Relaxed structures: CsLiCl2

In CsLiCl2, one Cl atom in 16 (6-fold site) was replaced by Se, Br or Te. All runs used one cell of 32 atoms, in which the atoms and the lattice relaxed.

CsLiCl2 (P4/nmm), relaxed in r2SCAN:
{"group": "P4/nmm", "origin": 2, "cell": {"a": 4.909, "c": 9.472}, "sites": [["Cl", "2a", 0.25, 0.75, 0], ["Cl", "2c", 0.25, 0.25, 0.6716], ["Cs", "2c", 0.25, 0.25, 0.3023], ["Li", "2c", 0.25, 0.25, 0.9191]]}

CsLiCl2 (P4/nmm), relaxed in r2SCAN+D4:
{"group": "P4/nmm", "origin": 2, "cell": {"a": 4.891, "c": 9.425}, "sites": [["Cl", "2a", 0.25, 0.75, 0], ["Cl", "2c", 0.25, 0.25, 0.6711], ["Cs", "2c", 0.25, 0.25, 0.3023], ["Li", "2c", 0.25, 0.25, 0.9192]]}

Se substituting for Cl (6-fold site) in CsLiCl2 (P4/nmm), 1 in 16, spin-polarized, relaxed in r2SCAN:
{"group": "I4mm", "cell": {"a": 9.843, "c": 19.084}, "sites": [["Cl", "2a", 0, 0, 0.8359], ["Cl", "4b", 0, 0.5, 0.337], ["Cl", "8c", 0.2496, 0.2496, 0.6638], ["Cl", "8d", 0, 0.2499, 0.9989], ["Cl", "8d", 0, 0.2506, 0.5016], ["Cs", "2a", 0, 0, 0.1435], ["Cs", "2a", 0, 0, 0.6516], ["Cs", "4b", 0, 0.5, 0.1521], ["Cs", "8c", 0.2459, 0.2459, 0.849], ["Li", "2a", 0, 0, 0.4643], ["Li", "2a", 0, 0, 0.9593], ["Li", "4b", 0, 0.5, 0.46], ["Li", "8c", 0.2488, 0.2488, 0.5408], ["Se", "2a", 0, 0, 0.3307]]}

Se substituting for Cl (6-fold site) in CsLiCl2 (P4/nmm), 1 in 16, spin-polarized, relaxed in PBEsol:
{"group": "I4mm", "cell": {"a": 9.698, "c": 18.858}, "sites": [["Cl", "2a", 0, 0, 0.8352], ["Cl", "4b", 0, 0.5, 0.336], ["Cl", "8c", 0.2497, 0.2497, 0.6647], ["Cl", "8d", 0, 0.2498, 0.9989], ["Cl", "8d", 0, 0.2507, 0.5016], ["Cs", "2a", 0, 0, 0.1439], ["Cs", "2a", 0, 0, 0.6514], ["Cs", "4b", 0, 0.5, 0.1521], ["Cs", "8c", 0.2465, 0.2465, 0.8488], ["Li", "2a", 0, 0, 0.4644], ["Li", "2a", 0, 0, 0.9593], ["Li", "4b", 0, 0.5, 0.4598], ["Li", "8c", 0.2492, 0.2492, 0.5409], ["Se", "2a", 0, 0, 0.3304]]}

Se substituting for Cl (6-fold site) in CsLiCl2 (P4/nmm), 1 in 16, spin-polarized, relaxed in r2SCAN+D4:
{"group": "I4mm", "cell": {"a": 9.805, "c": 18.983}, "sites": [["Cl", "2a", 0, 0, 0.8356], ["Cl", "4b", 0, 0.5, 0.3366], ["Cl", "8c", 0.2497, 0.2497, 0.6641], ["Cl", "8d", 0, 0.2499, 0.9989], ["Cl", "8d", 0, 0.2506, 0.5016], ["Cs", "2a", 0, 0, 0.1434], ["Cs", "2a", 0, 0, 0.6515], ["Cs", "4b", 0, 0.5, 0.1522], ["Cs", "8c", 0.246, 0.246, 0.849], ["Li", "2a", 0, 0, 0.4643], ["Li", "2a", 0, 0, 0.9593], ["Li", "4b", 0, 0.5, 0.4601], ["Li", "8c", 0.2489, 0.2489, 0.5408], ["Se", "2a", 0, 0, 0.3305]]}

Br substituting for Cl (6-fold site) in CsLiCl2 (P4/nmm), 1 in 16, relaxed in r2SCAN:
{"group": "I4mm", "cell": {"a": 9.843, "c": 19.039}, "sites": [["Br", "2a", 0, 0, 0.3315], ["Cl", "2a", 0, 0, 0.8358], ["Cl", "4b", 0, 0.5, 0.3367], ["Cl", "8c", 0.2498, 0.2498, 0.6638], ["Cl", "8d", 0, 0.25, 0.9995], ["Cl", "8d", 0, 0.25, 0.5009], ["Cs", "2a", 0, 0, 0.1457], ["Cs", "2a", 0, 0, 0.6517], ["Cs", "4b", 0, 0.5, 0.1519], ["Cs", "8c", 0.2465, 0.2465, 0.849], ["Li", "2a", 0, 0, 0.4635], ["Li", "2a", 0, 0, 0.9592], ["Li", "4b", 0, 0.5, 0.4598], ["Li", "8c", 0.2491, 0.2491, 0.5407]]}

Br substituting for Cl (6-fold site) in CsLiCl2 (P4/nmm), 1 in 16, relaxed in PBEsol:
{"group": "I4mm", "cell": {"a": 9.706, "c": 18.816}, "sites": [["Br", "2a", 0, 0, 0.3308], ["Cl", "2a", 0, 0, 0.8348], ["Cl", "4b", 0, 0.5, 0.3358], ["Cl", "8c", 0.2499, 0.2499, 0.6647], ["Cl", "8d", 0, 0.2499, 0.9995], ["Cl", "8d", 0, 0.2501, 0.5009], ["Cs", "2a", 0, 0, 0.1458], ["Cs", "2a", 0, 0, 0.6516], ["Cs", "4b", 0, 0.5, 0.1519], ["Cs", "8c", 0.2466, 0.2466, 0.849], ["Li", "2a", 0, 0, 0.4635], ["Li", "2a", 0, 0, 0.959], ["Li", "4b", 0, 0.5, 0.4596], ["Li", "8c", 0.2493, 0.2493, 0.5408]]}

Br substituting for Cl (6-fold site) in CsLiCl2 (P4/nmm), 1 in 16, relaxed in r2SCAN+D4:
{"group": "I4mm", "cell": {"a": 9.807, "c": 18.936}, "sites": [["Br", "2a", 0, 0, 0.3312], ["Cl", "2a", 0, 0, 0.8354], ["Cl", "4b", 0, 0.5, 0.3363], ["Cl", "8c", 0.2499, 0.2499, 0.6642], ["Cl", "8d", 0, 0.25, 0.9995], ["Cl", "8d", 0, 0.25, 0.5009], ["Cs", "2a", 0, 0, 0.1456], ["Cs", "2a", 0, 0, 0.6517], ["Cs", "4b", 0, 0.5, 0.152], ["Cs", "8c", 0.2465, 0.2465, 0.849], ["Li", "2a", 0, 0, 0.4636], ["Li", "2a", 0, 0, 0.9592], ["Li", "4b", 0, 0.5, 0.4598], ["Li", "8c", 0.2492, 0.2492, 0.5406]]}

Te substituting for Cl (6-fold site) in CsLiCl2 (P4/nmm), 1 in 16, spin-polarized, relaxed in r2SCAN:
{"group": "I4mm", "cell": {"a": 9.886, "c": 19.255}, "sites": [["Cl", "2a", 0, 0, 0.8356], ["Cl", "4b", 0, 0.5, 0.3383], ["Cl", "8c", 0.2495, 0.2495, 0.663], ["Cl", "8d", 0, 0.2498, 0.9977], ["Cl", "8d", 0, 0.2508, 0.5034], ["Cs", "2a", 0, 0, 0.1358], ["Cs", "2a", 0, 0, 0.6519], ["Cs", "4b", 0, 0.5, 0.1534], ["Cs", "8c", 0.2406, 0.2406, 0.8496], ["Li", "2a", 0, 0, 0.4686], ["Li", "2a", 0, 0, 0.9585], ["Li", "4b", 0, 0.5, 0.4605], ["Li", "8c", 0.2472, 0.2472, 0.5412], ["Te", "2a", 0, 0, 0.3253]]}

Te substituting for Cl (6-fold site) in CsLiCl2 (P4/nmm), 1 in 16, spin-polarized, relaxed in PBEsol:
{"group": "I4mm", "cell": {"a": 9.74, "c": 19.018}, "sites": [["Cl", "2a", 0, 0, 0.8347], ["Cl", "4b", 0, 0.5, 0.3373], ["Cl", "8c", 0.2497, 0.2497, 0.664], ["Cl", "8d", 0, 0.2495, 0.9976], ["Cl", "8d", 0, 0.2511, 0.5034], ["Cs", "2a", 0, 0, 0.1362], ["Cs", "2a", 0, 0, 0.6516], ["Cs", "4b", 0, 0.5, 0.1536], ["Cs", "8c", 0.2411, 0.2411, 0.8493], ["Li", "2a", 0, 0, 0.4688], ["Li", "2a", 0, 0, 0.9585], ["Li", "4b", 0, 0.5, 0.4603], ["Li", "8c", 0.2479, 0.2479, 0.5412], ["Te", "2a", 0, 0, 0.3253]]}

Te substituting for Cl (6-fold site) in CsLiCl2 (P4/nmm), 1 in 16, spin-polarized, relaxed in r2SCAN+D4:
{"group": "I4mm", "cell": {"a": 9.849, "c": 19.146}, "sites": [["Cl", "2a", 0, 0, 0.8352], ["Cl", "4b", 0, 0.5, 0.3379], ["Cl", "8c", 0.2497, 0.2497, 0.6635], ["Cl", "8d", 0, 0.2498, 0.9977], ["Cl", "8d", 0, 0.2509, 0.5034], ["Cs", "2a", 0, 0, 0.1355], ["Cs", "2a", 0, 0, 0.652], ["Cs", "4b", 0, 0.5, 0.1535], ["Cs", "8c", 0.2407, 0.2407, 0.8495], ["Li", "2a", 0, 0, 0.4687], ["Li", "2a", 0, 0, 0.9585], ["Li", "4b", 0, 0.5, 0.4605], ["Li", "8c", 0.2473, 0.2473, 0.5412], ["Te", "2a", 0, 0, 0.3251]]}
